TaNb3BiN3 (Cm)

TaNb3BiN3 was built from TaNb3P4 (Cm; itself made from NbP by substitution) by replacing 75% of the P by N in an ordered pattern, then replacing P by Bi.

Method
The geometry is from r2SCAN (our DFT code, 500 eV cutoff) under symmetry constraints. Values from the hybrid HSE06 (our DFT code) and PBEsol (our DFT code) follow a separate relaxation.

Computing times, on virtual CPUs of a shared AMD EPYC server
Method | k-points | One run
r2SCAN (our DFT code) | 12×12×6 | 3.7 min on 1 CPU
PBEsol (our DFT code) | 12×12×6 | 2.1 min on 1 CPU
OFR2 (VASP) | 12×12×6 | not given
r2SCAN+SOC (our DFT code) | 12×12×6 | 3.9 min on 12 CPUs
HSE06 (our DFT code) | 10×10×5 | 80 s on 8 CPUs
One run is the wall time to compute the 8-atom cell from scratch, at fixed geometry with those k-points, plus any analysis of its bands, orbitals and charges, which differs between methods.

An atom moved by 1.0 Å as the cell relaxed, so its bonds may not be those that it was built with. The cell's proportions changed by 49% as it relaxed. HSE06 tends to make a metal's bands too wide and its moments too large, so a GGA is often nearer to measurement. The density of states is a broadened average over interpolated bands, and can be 20% or more from the value at the Fermi level itself.

Structure
Monoclinic, Cm (No. 8), with a = 10.546 Å, b = 2.956 Å, c = 8.434 Å, β = 113.1°
N 2a (0.9221, 0, 0.833), 2a (0.8995, 0, 0.500), 2a (0.6590, 0, 0.588)
Bi 2a (0.7158, 0, 0.099)
Nb 2a (0.5053, 0, 0.716), 2a (0.2759, 0, 0.799), 2a (0.4653, 0, 0.351)
Ta 2a (0.2265, 0, 0.449)

Properties
Property | Method and value
Formation energy (eV/atom) | r2SCAN gives −0.587, HSE06 gives −0.547, PBEsol gives −0.600
Volume per atom (Å³) | r2SCAN gives 15.12, HSE06 gives 14.80, PBEsol gives 14.70
Bulk modulus (GPa) | PBEsol gives 137
Density of states at E_F (states/eV per atom) | r2SCAN gives 0.32, HSE06 gives 0.24, PBEsol gives 0.33
Shear modulus (GPa) | PBEsol gives 77
Debye temperature from elasticity (K) | PBEsol gives 374

It has no band gap in r2SCAN. It has none in HSE06 either. Local-orbital LDA in the program SIESTA disagrees on the formation energy, giving −0.909 eV/atom.

Stability
At 0 K, r2SCAN finds no imaginary vibration at the zone centre.